Monoclinic MgCdZn2TeS3 from first principles

MgCdZn2TeS3 was modelled from MgCdZn2O4 (P-42m; itself made from ZnO by substitution) by replacing O by S, then replacing 25% of the S by Te in an ordered pattern.

How was it computed?
r2SCAN: meta-GGA DFT (our DFT code), gave the structure
G0W0@r2SCAN: many-body GW (VASP), at the r2SCAN geometry
PBEsol: plane-wave DFT (our DFT code), relaxed for itself

Computing times, on virtual CPUs of a shared AMD EPYC server
Method | k-points | One run
r2SCAN (our DFT code) | 5×5×5 | 96 s on 1 CPU
PBEsol (our DFT code) | 5×5×5 | 57 s on 1 CPU
HISS (our DFT code) | 3×3×3 | 75 s on 1 CPU
HSE06 (VASP) | 3×3×3 | not given
G0W0@r2SCAN (VASP) | 3×3×3 | not given
evGW@r2SCAN (VASP) | 2×2×2 | not given
One run is the wall time to compute the 8-atom cell from scratch, at fixed geometry with those k-points, plus any analysis of its bands, orbitals and charges, which differs between methods.

The G0W0@r2SCAN gap is rough, as its basis and k-mesh aren't fully converged. Spin-orbit coupling is left out of the properties listed below, though the crystal holds Te. The formation energy's elemental references include the S8 molecule.

Where are the atoms?
The crystal is monoclinic (Cm). Its primitive cell in POSCAR format:
MgCdZn2TeS3
1.0
-5.7344 0.0302 -0.0039
0.0302 -5.7344 -0.0039
0.0039 0.0039 5.8187
Te S Mg Zn Cd
1 3 1 2 1
Direct
0.2434 0.2434 0.7334
0.7561 0.7561 0.7253
0.2456 0.7565 0.2668
0.7565 0.2456 0.2668
0.9798 0.9798 0.0201
0.988 0.5163 0.4869
0.5163 0.988 0.4869
0.5144 0.5144 0.0139

What does the calculation predict?
Method | Band gap (eV) | Formation energy (eV/atom) | Volume per atom (Å³) | Mean static permittivity
r2SCAN | 1.69 | −0.952 | 23.92 | 8.9
G0W0@r2SCAN | 2.49 | n/a | n/a | n/a
PBEsol | 1.15 | −0.768 | 23.44 | n/a

In r2SCAN the gap is direct; the valence edge is mainly Te p and S p. evGW@r2SCAN tends to overestimate gaps. The self-consistent evGW@r2SCAN in the program VASP gives a band gap of 2.68 eV.

What is known of its stability?
At 0 K, r2SCAN finds no imaginary vibration at the zone centre. Its r2SCAN energy of mixing from MgCdZn2S4 and MgCdZn2Te4 in the P-42m structure is +45 meV/atom.